Mg4Co3RhSi2 (Amm2)

Mg4Co3RhSi2 was modelled from Mg2Co2Ge (P4/mbm) by replacing Ge by Si, then replacing 25% of the Co by Rh in an ordered pattern.

How was it computed?
The geometry is from r2SCAN (our DFT code, 500 eV cutoff) under symmetry constraints. Single-point runs followed with the hybrid HSE06 (our DFT code). Values from PBEsol (our DFT code) follow a separate relaxation.

Computing times, on virtual CPUs of a shared AMD EPYC server
Method | k-points | One run
r2SCAN (our DFT code) | 6×6×8 | 1.8 min on 1 CPU
r2SCAN (VASP) | 6×6×8 | not given
PBEsol (our DFT code) | 6×6×8 | 68 s on 1 CPU
OFR2 (VASP) | 6×6×8 | not given
r2SCAN (our DFT code, second run) | 6×6×8 | 67 s on 1 CPU
HSE06 (our DFT code) | 6×6×8 | 97 s on 8 CPUs
One run is the wall time to compute the 10-atom cell from scratch, at fixed geometry with those k-points, plus any analysis of its bands, orbitals and charges, which differs between methods.

The properties listed below are for a state with no moment on Co. HSE06 tends to make a metal's bands too wide and its moments too large, so a GGA is often nearer to measurement. The density of states is a broadened average over interpolated bands, and can be 20% or more from the value at the Fermi level itself.

Where are the atoms?
The crystal is orthorhombic (Amm2). Its primitive cell in JSON:
{"lattice_angstrom": [[5.8454, -0.0227, 0.0], [-0.0227, 5.8454, 0.0], [0.0, 0.0, 4.2442]], "species": ["Mg", "Mg", "Mg", "Mg", "Rh", "Co", "Co", "Co", "Si", "Si"], "fractional": [[0.1657, 0.6657, 0.0], [0.8309, 0.3309, 0.0], [0.3319, 0.1746, 0.0], [0.6746, 0.8319, 0.0], [0.3589, 0.8589, 0.5], [0.6507, 0.1507, 0.5], [0.1374, 0.3579, 0.5], [0.8579, 0.6374, 0.5], [0.9914, 0.0005, 0.5], [0.5005, 0.4914, 0.5]]}

What is known of its stability?
At 0 K, the machine-learned potential MACE-MPA-0 finds no imaginary vibration in a supercell of 80 atoms. Its r2SCAN energy of mixing from Mg2Co2Si and Mg2Rh2Si in the P4/mbm structure is +7 meV/atom.

What does the calculation predict?
Property | r2SCAN | HSE06 | PBEsol
Formation energy (eV/atom) | −0.251 | n/a | −0.338
Volume per atom (Å³) | 14.50 | n/a | 14.42
Density of states within 0.4 eV of E_F (states/eV per atom) | 0.51 | 0.33 | 0.55

It has no band gap in r2SCAN. It has none in HSE06 either.